Relaxed structures: Sc2AlF9

Biaxial strain was applied to Sc2AlF9 in the (0001) plane. Positive strain is tensile. Indices refer to the conventional cell of the ordered crystal (P-3m1). On the cubic axes of the simpler crystal in which Sc and Al aren't told apart, (0001) is of the type {111}. The atoms and the rest of the lattice relaxed, so that the only stress is the imposed one.

Sc2AlF9 (P-3m1), relaxed in LDA (Quantum ESPRESSO):
{"group": "P-3m1", "cell": {"a": 5.42, "c": 6.667}, "sites": [["Al", "1a", 0, 0, 0], ["F", "3f", 0, 0.5, 0.5], ["F", "6i", 0.1569, 0.3137, 0.846], ["Sc", "2d", "1/3", "2/3", 0.6806]]}

Sc2AlF9 (P-3m1), relaxed in HSE06 (VASP):
{"group": "P-3m1", "cell": {"a": 5.5, "c": 6.77}, "sites": [["Al", "1b", 0, 0, 0.5], ["F", "3e", 0, 0.5, 0], ["F", "6i", 0.156, 0.312, 0.3471], ["Sc", "2d", "1/3", "2/3", 0.1812]]}

Sc2AlF9 (P-3m1), -0.8% biaxial strain in the (0001) plane, relaxed in r2SCAN (our DFT code):
{"group": "P-3m1", "cell": {"a": 5.441, "c": 6.818}, "sites": [["Al", "1a", 0, 0, 0], ["F", "3f", 0, 0.5, 0.5], ["F", "6i", 0.1565, 0.3131, 0.1523], ["Sc", "2d", "1/3", "2/3", 0.3189]]}

Sc2AlF9 (P-3m1), -0.8% biaxial strain in the (0001) plane, relaxed in PBEsol (our DFT code):
{"group": "P-3m1", "cell": {"a": 5.439, "c": 6.812}, "sites": [["Al", "1b", 0, 0, 0.5], ["F", "3e", 0, 0.5, 0], ["F", "6i", 0.1571, 0.3142, 0.3469], ["Sc", "2d", "1/3", "2/3", 0.1804]]}

Sc2AlF9 (P-3m1), -0.8% biaxial strain in the (0001) plane, relaxed in LDA (Quantum ESPRESSO):
{"group": "P-3m1", "cell": {"a": 5.377, "c": 6.738}, "sites": [["Al", "1b", 0, 0, 0.5], ["F", "3e", 0, 0.5, 0], ["F", "6i", 0.1573, 0.3145, 0.3468], ["Sc", "2d", "1/3", "2/3", 0.1806]]}

Sc2AlF9 (P-3m1), -0.8% biaxial strain in the (0001) plane, relaxed in r2SCAN+D3(BJ)-ATM (our DFT code):
{"group": "P-3m1", "cell": {"a": 5.434, "c": 6.81}, "sites": [["Al", "1b", 0, 0, 0.5], ["F", "3e", 0, 0.5, 0], ["F", "6i", 0.1565, 0.3131, 0.6523], ["Sc", "2d", "1/3", "2/3", 0.8188]]}

Sc2AlF9 (P-3m1), -0.8% biaxial strain in the (0001) plane, relaxed in HSE06 (VASP):
{"group": "P-3m1", "cell": {"a": 5.456, "c": 6.839}, "sites": [["Al", "1b", 0, 0, 0.5], ["F", "3e", 0, 0.5, 0], ["F", "6i", 0.1564, 0.3128, 0.3479], ["Sc", "2d", "1/3", "2/3", 0.1812]]}

Sc2AlF9 (P-3m1), -1.6% biaxial strain in the (0001) plane, relaxed in r2SCAN (our DFT code):
{"group": "P-3m1", "cell": {"a": 5.397, "c": 6.887}, "sites": [["Al", "1b", 0, 0, 0.5], ["F", "3e", 0, 0.5, 0], ["F", "6i", 0.157, 0.3139, 0.3484], ["Sc", "2d", "1/3", "2/3", 0.1811]]}

Sc2AlF9 (P-3m1), -1.6% biaxial strain in the (0001) plane, relaxed in PBEsol (our DFT code):
{"group": "P-3m1", "cell": {"a": 5.395, "c": 6.881}, "sites": [["Al", "1a", 0, 0, 0], ["F", "3f", 0, 0.5, 0.5], ["F", "6i", 0.1575, 0.315, 0.1524], ["Sc", "2d", "1/3", "2/3", 0.3197]]}

Sc2AlF9 (P-3m1), -1.6% biaxial strain in the (0001) plane, relaxed in LDA (Quantum ESPRESSO):
{"group": "P-3m1", "cell": {"a": 5.333, "c": 6.809}, "sites": [["Al", "1b", 0, 0, 0.5], ["F", "3e", 0, 0.5, 0], ["F", "6i", 0.1577, 0.3154, 0.3476], ["Sc", "2d", "1/3", "2/3", 0.1805]]}

Sc2AlF9 (P-3m1), -1.6% biaxial strain in the (0001) plane, relaxed in r2SCAN+D3(BJ)-ATM (our DFT code):
{"group": "P-3m1", "cell": {"a": 5.39, "c": 6.879}, "sites": [["Al", "1b", 0, 0, 0.5], ["F", "3e", 0, 0.5, 0], ["F", "6i", 0.157, 0.3139, 0.6516], ["Sc", "2d", "1/3", "2/3", 0.8189]]}

Sc2AlF9 (P-3m1), -1.6% biaxial strain in the (0001) plane, relaxed in HSE06 (VASP):
{"group": "P-3m1", "cell": {"a": 5.412, "c": 6.908}, "sites": [["Al", "1a", 0, 0, 0], ["F", "3f", 0, 0.5, 0.5], ["F", "6i", 0.1568, 0.3136, 0.1514], ["Sc", "2d", "1/3", "2/3", 0.3189]]}

Sc2AlF9 (P-3m1), -2.4% biaxial strain in the (0001) plane, relaxed in r2SCAN (our DFT code):
{"group": "P-3m1", "cell": {"a": 5.353, "c": 6.955}, "sites": [["Al", "1b", 0, 0, 0.5], ["F", "3e", 0, 0.5, 0], ["F", "6i", 0.1574, 0.3148, 0.3492], ["Sc", "2d", "1/3", "2/3", 0.181]]}

Sc2AlF9 (P-3m1), -2.4% biaxial strain in the (0001) plane, relaxed in PBEsol (our DFT code):
{"group": "P-3m1", "cell": {"a": 5.351, "c": 6.949}, "sites": [["Al", "1b", 0, 0, 0.5], ["F", "3e", 0, 0.5, 0], ["F", "6i", 0.1579, 0.3159, 0.3484], ["Sc", "2d", "1/3", "2/3", 0.1803]]}

Sc2AlF9 (P-3m1), -2.4% biaxial strain in the (0001) plane, relaxed in LDA (Quantum ESPRESSO):
{"group": "P-3m1", "cell": {"a": 5.29, "c": 6.88}, "sites": [["Al", "1a", 0, 0, 0], ["F", "3f", 0, 0.5, 0.5], ["F", "6i", 0.1581, 0.3162, 0.1517], ["Sc", "2d", "1/3", "2/3", 0.3196]]}

Sc2AlF9 (P-3m1), -2.4% biaxial strain in the (0001) plane, relaxed in r2SCAN+D3(BJ)-ATM (our DFT code):
{"group": "P-3m1", "cell": {"a": 5.346, "c": 6.947}, "sites": [["Al", "1b", 0, 0, 0.5], ["F", "3e", 0, 0.5, 0], ["F", "6i", 0.1574, 0.3148, 0.3492], ["Sc", "2d", "1/3", "2/3", 0.181]]}

Sc2AlF9 (P-3m1), -2.4% biaxial strain in the (0001) plane, relaxed in HSE06 (VASP):
{"group": "P-3m1", "cell": {"a": 5.368, "c": 6.976}, "sites": [["Al", "1a", 0, 0, 0], ["F", "3f", 0, 0.5, 0.5], ["F", "6i", 0.1572, 0.3145, 0.1507], ["Sc", "2d", "1/3", "2/3", 0.3189]]}

Sc2AlF9 (P-3m1), -2.4% biaxial strain in the (0001) plane, other dimensions held, relaxed in r2SCAN (our DFT code):
{"group": "P-3m1", "cell": {"a": 5.353, "c": 6.749}, "sites": [["Al", "1b", 0, 0, 0.5], ["F", "3e", 0, 0.5, 0], ["F", "6i", 0.1567, 0.3134, 0.3478], ["Sc", "2d", "1/3", "2/3", 0.1815]]}

Sc2AlF9 (P-3m1), -2.4% biaxial strain in the (0001) plane, other dimensions held, relaxed in PBEsol (our DFT code):
{"group": "P-3m1", "cell": {"a": 5.351, "c": 6.743}, "sites": [["Al", "1b", 0, 0, 0.5], ["F", "3e", 0, 0.5, 0], ["F", "6i", 0.1572, 0.3145, 0.3471], ["Sc", "2d", "1/3", "2/3", 0.1808]]}

Sc2AlF9 (P-3m1), -2.4% biaxial strain in the (0001) plane, other dimensions held, relaxed in LDA (Quantum ESPRESSO):
{"group": "P-3m1", "cell": {"a": 5.29, "c": 6.667}, "sites": [["Al", "1a", 0, 0, 0], ["F", "3f", 0, 0.5, 0.5], ["F", "6i", 0.1574, 0.3147, 0.1531], ["Sc", "2d", "1/3", "2/3", 0.319]]}

Sc2AlF9 (P-3m1), -2.4% biaxial strain in the (0001) plane, other dimensions held, relaxed in r2SCAN+D3(BJ)-ATM (our DFT code):
{"group": "P-3m1", "cell": {"a": 5.346, "c": 6.74}, "sites": [["Al", "1b", 0, 0, 0.5], ["F", "3e", 0, 0.5, 0], ["F", "6i", 0.1567, 0.3134, 0.3478], ["Sc", "2d", "1/3", "2/3", 0.1816]]}

Sc2AlF9 (P-3m1), -2.4% biaxial strain in the (0001) plane, other dimensions held, relaxed in HSE06 (VASP):
{"group": "P-3m1", "cell": {"a": 5.368, "c": 6.771}, "sites": [["Al", "1a", 0, 0, 0], ["F", "3f", 0, 0.5, 0.5], ["F", "6i", 0.1566, 0.3132, 0.152], ["Sc", "2d", "1/3", "2/3", 0.3184]]}
